Relaxed structures: W3MoS2Se6

In W3MoS2Se6, one Se atom in 12 (site 5 of 6) was replaced by As or Bi. All runs used one cell of 24 atoms, in which the atoms and the lattice relaxed.

W3MoS2Se6 (Pm), relaxed in PBE+D3(BJ) (VASP):
{"group": "Pm", "cell": {"a": 5.62, "b": 3.248, "c": 12.657, "beta": 90.02}, "sites": [["Mo", "1b", 0.8324, 0.5, 0.7501], ["S", "1a", 0.666, 0, 0.8699], ["S", "1b", 0.1666, 0.5, 0.6302], ["Se", "1a", 0.3323, 0, 0.3844], ["Se", "1a", 0.3342, 0, 0.1159], ["Se", "1a", 0.6676, 0, 0.6147], ["Se", "1b", 0.1668, 0.5, 0.8851], ["Se", "1b", 0.832, 0.5, 0.1156], ["Se", "1b", 0.8343, 0.5, 0.3842], ["W", "1a", 0.3345, 0, 0.7499], ["W", "1a", 0.6667, 0, 0.2503], ["W", "1b", 0.1666, 0.5, 0.2497]]}

As substituting for Se (site 5 of 6) in W3MoS2Se6 (Pm), 1 in 12, spin-polarized, relaxed in PBE+D3(BJ) (VASP):
24
Lattice="-5.6282 3.2528 -0.0049 5.6282 3.2528 0.0049 -0.011 -3.2528 -12.545" pbc="T T T"
Se -1.898 -1.626 -11.079
Se -4.694 -0.004 -11.087
Se 0.934 0.004 -11.082
Se -1.895 1.626 -11.1
W -0.963 0.022 -9.39
W -3.744 1.626 -9.385
W 1.86 1.626 -9.38
W -0.963 3.231 -9.39
Se 0.915 -0.004 -7.701
Se 3.747 1.626 -7.697
Se 0.915 3.257 -7.701
As -1.888 1.626 -7.649
Se -3.743 1.626 -4.874
Se 1.875 1.626 -4.864
S -0.936 0.005 -4.672
S -0.936 3.248 -4.672
Mo 0.946 -0.001 -3.16
W -1.879 1.626 -3.158
W 3.751 1.626 -3.159
Mo 0.946 3.254 -3.16
S 1.882 1.626 -1.645
S 1.881 4.879 -1.642
Se -0.935 3.254 -1.45
Se 4.693 3.252 -1.445

Bi substituting for Se (site 5 of 6) in W3MoS2Se6 (Pm), 1 in 12, spin-polarized, relaxed in PBE+D3(BJ) (VASP):
24
Lattice="-5.6206 3.2494 0.0339 5.6206 3.2494 -0.0339 0.0766 -3.2494 -12.9025" pbc="T T T"
Se 1.027 -0.005 -11.458
Se -1.792 1.625 -11.458
Se -1.791 -1.625 -11.438
Se -4.594 0.005 -11.424
W -0.856 0.023 -9.765
W 1.966 1.625 -9.758
W -0.856 3.227 -9.765
W -3.621 1.625 -9.739
Se 1.041 0.003 -8.066
Se 3.847 1.625 -8.08
Se 1.041 3.246 -8.066
Bi -1.749 1.625 -7.549
Se -3.796 1.625 -4.878
Se 1.842 1.625 -4.922
S -0.961 -0.007 -4.688
S -0.961 3.256 -4.688
Mo 0.925 0.003 -3.189
W -1.901 1.625 -3.179
W 3.718 1.625 -3.204
Mo 0.925 3.246 -3.189
S 1.867 1.625 -1.676
S 1.868 4.874 -1.681
Se -0.946 3.247 -1.468
Se 4.675 3.252 -1.502
